Relaxed structures: Pt3Ga

Shear strain was applied to Pt3Ga between [110] and [001]. The strain is the decrease of the right angle between them, in hundredths of a radian. Only the atoms relaxed in the strained cells.

Pt3Ga (Pm-3m), unstable to distortion according to a learned potential, relaxed in mBEEF (VASP):
{"group": "Pm-3m", "cell": {"a": 3.866}, "sites": [["Ga", "1a", 0, 0, 0], ["Pt", "3c", 0, 0.5, 0.5]]}

Pt3Ga (Pm-3m), +2.25% shear strain between [110] and [001], relaxed in r2SCAN (VASP):
{"group": "C2/m", "cell": {"a": 5.531, "b": 5.531, "c": 3.911, "beta": 91.29}, "sites": [["Ga", "2a", 0, 0, 0], ["Pt", "2b", 0, 0.5, 0], ["Pt", "4f", 0.25, 0.25, 0.5]]}

Pt3Ga (Pm-3m), +2.25% shear strain between [110] and [001], relaxed in PBEsol (GPAW):
{"group": "C2/m", "cell": {"a": 5.504, "b": 5.504, "c": 3.892, "beta": 91.29}, "sites": [["Ga", "2a", 0, 0, 0], ["Pt", "2b", 0, 0.5, 0], ["Pt", "4f", 0.25, 0.25, 0.5]]}

Pt3Ga (Pm-3m), +2.25% shear strain between [110] and [001], relaxed in mBEEF (VASP):
{"group": "C2/m", "cell": {"a": 5.468, "b": 5.468, "c": 3.866, "beta": 91.29}, "sites": [["Ga", "2a", 0, 0, 0], ["Pt", "2b", 0, 0.5, 0], ["Pt", "4f", 0.25, 0.25, 0.5]]}

Pt3Ga (Pm-3m), +2.25% shear strain between [110] and [001], relaxed in LDA (SIESTA):
{"group": "C2/m", "cell": {"a": 5.473, "b": 5.473, "c": 3.87, "beta": 91.29}, "sites": [["Ga", "2a", 0, 0, 0], ["Pt", "2b", 0, 0.5, 0], ["Pt", "4f", 0.25, 0.25, 0.5]]}

Pt3Ga (Pm-3m), +4.5% shear strain between [110] and [001], relaxed in r2SCAN (VASP):
{"group": "C2/m", "cell": {"a": 5.532, "b": 5.531, "c": 3.912, "beta": 92.58}, "sites": [["Ga", "2a", 0, 0, 0], ["Pt", "2b", 0, 0.5, 0], ["Pt", "4f", 0.25, 0.25, 0.5]]}

Pt3Ga (Pm-3m), +4.5% shear strain between [110] and [001], relaxed in PBEsol (GPAW):
{"group": "C2/m", "cell": {"a": 5.506, "b": 5.504, "c": 3.893, "beta": 92.58}, "sites": [["Ga", "2a", 0, 0, 0], ["Pt", "2b", 0, 0.5, 0], ["Pt", "4f", 0.25, 0.25, 0.5]]}

Pt3Ga (Pm-3m), +4.5% shear strain between [110] and [001], relaxed in mBEEF (VASP):
{"group": "C2/m", "cell": {"a": 5.469, "b": 5.468, "c": 3.867, "beta": 92.58}, "sites": [["Ga", "2a", 0, 0, 0], ["Pt", "2b", 0, 0.5, 0], ["Pt", "4f", 0.25, 0.25, 0.5]]}

Pt3Ga (Pm-3m), +4.5% shear strain between [110] and [001], relaxed in LDA (SIESTA):
{"group": "C2/m", "cell": {"a": 5.474, "b": 5.473, "c": 3.871, "beta": 92.58}, "sites": [["Ga", "2a", 0, 0, 0], ["Pt", "2b", 0, 0.5, 0], ["Pt", "4f", 0.25, 0.25, 0.5]]}

Pt3Ga (Pm-3m), +6.75% shear strain between [110] and [001], relaxed in r2SCAN (VASP):
{"group": "C2/m", "cell": {"a": 5.534, "b": 5.531, "c": 3.913, "beta": 93.87}, "sites": [["Ga", "2a", 0, 0, 0], ["Pt", "2b", 0, 0.5, 0], ["Pt", "4f", 0.25, 0.25, 0.5]]}

Pt3Ga (Pm-3m), +6.75% shear strain between [110] and [001], relaxed in PBEsol (GPAW):
{"group": "C2/m", "cell": {"a": 5.507, "b": 5.504, "c": 3.894, "beta": 93.87}, "sites": [["Ga", "2a", 0, 0, 0], ["Pt", "2b", 0, 0.5, 0], ["Pt", "4f", 0.25, 0.25, 0.5]]}

Pt3Ga (Pm-3m), +6.75% shear strain between [110] and [001], relaxed in mBEEF (VASP):
{"group": "C2/m", "cell": {"a": 5.471, "b": 5.468, "c": 3.868, "beta": 93.87}, "sites": [["Ga", "2a", 0, 0, 0], ["Pt", "2b", 0, 0.5, 0], ["Pt", "4f", 0.25, 0.25, 0.5]]}

Pt3Ga (Pm-3m), +6.75% shear strain between [110] and [001], relaxed in LDA (SIESTA):
{"group": "C2/m", "cell": {"a": 5.476, "b": 5.473, "c": 3.872, "beta": 93.87}, "sites": [["Ga", "2a", 0, 0, 0], ["Pt", "2b", 0, 0.5, 0], ["Pt", "4f", 0.25, 0.25, 0.5]]}
